Relaxed structures: Sr3PbSe4

In Sr3PbSe4, every Se atom was replaced by S or Te. Each began in the structure of Sr3PbSe4, and the atoms and the lattice relaxed within its symmetry.

Sr3PbSe4 (Pmmm), relaxed in rev-vdW-DF2 (VASP):
{"group": "Pmmm", "cell": {"a": 4.403, "b": 6.228, "c": 8.815}, "sites": [["Pb", "1c", 0, 0, 0.5], ["Se", "1e", 0, 0.5, 0], ["Se", "1g", 0, 0.5, 0.5], ["Se", "2s", 0.5, 0, 0.2497], ["Sr", "1a", 0, 0, 0], ["Sr", "2t", 0.5, 0.5, 0.2516]]}

Sr3PbS4 (Pmmm), relaxed in r2SCAN (our DFT code):
{"group": "Pmmm", "cell": {"a": 4.263, "b": 6.027, "c": 8.533}, "sites": [["Pb", "1c", 0, 0, 0.5], ["S", "1e", 0, 0.5, 0], ["S", "1g", 0, 0.5, 0.5], ["S", "2s", 0.5, 0, 0.2487], ["Sr", "1a", 0, 0, 0], ["Sr", "2t", 0.5, 0.5, 0.2516]]}

Sr3PbS4 (Pmmm), relaxed in PBEsol (our DFT code):
{"group": "Pmmm", "cell": {"a": 4.212, "b": 5.956, "c": 8.432}, "sites": [["Pb", "1c", 0, 0, 0.5], ["S", "1e", 0, 0.5, 0], ["S", "1g", 0, 0.5, 0.5], ["S", "2s", 0.5, 0, 0.2484], ["Sr", "1a", 0, 0, 0], ["Sr", "2t", 0.5, 0.5, 0.2516]]}

Sr3PbS4 (Pmmm), relaxed in rev-vdW-DF2 (VASP):
{"group": "Pmmm", "cell": {"a": 4.242, "b": 5.998, "c": 8.492}, "sites": [["Pb", "1c", 0, 0, 0.5], ["S", "1e", 0, 0.5, 0], ["S", "1g", 0, 0.5, 0.5], ["S", "2s", 0.5, 0, 0.2481], ["Sr", "1a", 0, 0, 0], ["Sr", "2t", 0.5, 0.5, 0.2516]]}

Sr3PbTe4 (Pmmm), relaxed in rev-vdW-DF2 (VASP):
{"group": "Pmmm", "cell": {"a": 4.684, "b": 6.631, "c": 9.383}, "sites": [["Pb", "1c", 0, 0, 0.5], ["Sr", "1a", 0, 0, 0], ["Sr", "2t", 0.5, 0.5, 0.2516], ["Te", "1e", 0, 0.5, 0], ["Te", "1g", 0, 0.5, 0.5], ["Te", "2s", 0.5, 0, 0.2531]]}

Sr3PbS4 (Pmmm), held on the lattice of Sr3PbSe4, relaxed in r2SCAN (our DFT code):
{"group": "Pmmm", "cell": {"a": 4.422, "b": 6.253, "c": 8.852}, "sites": [["Pb", "1c", 0, 0, 0.5], ["S", "1e", 0, 0.5, 0], ["S", "1g", 0, 0.5, 0.5], ["S", "2s", 0.5, 0, 0.2493], ["Sr", "1a", 0, 0, 0], ["Sr", "2t", 0.5, 0.5, 0.2519]]}

Sr3PbS4 (Pmmm), held on the lattice of Sr3PbSe4, relaxed in PBEsol (our DFT code):
{"group": "Pmmm", "cell": {"a": 4.367, "b": 6.178, "c": 8.746}, "sites": [["Pb", "1c", 0, 0, 0.5], ["S", "1e", 0, 0.5, 0], ["S", "1g", 0, 0.5, 0.5], ["S", "2s", 0.5, 0, 0.2493], ["Sr", "1a", 0, 0, 0], ["Sr", "2t", 0.5, 0.5, 0.252]]}

Sr3PbS4 (Pmmm), held on the lattice of Sr3PbSe4, relaxed in rev-vdW-DF2 (VASP):
{"group": "Pmmm", "cell": {"a": 4.403, "b": 6.228, "c": 8.815}, "sites": [["Pb", "1c", 0, 0, 0.5], ["S", "1e", 0, 0.5, 0], ["S", "1g", 0, 0.5, 0.5], ["S", "2s", 0.5, 0, 0.2488], ["Sr", "1a", 0, 0, 0], ["Sr", "2t", 0.5, 0.5, 0.2519]]}
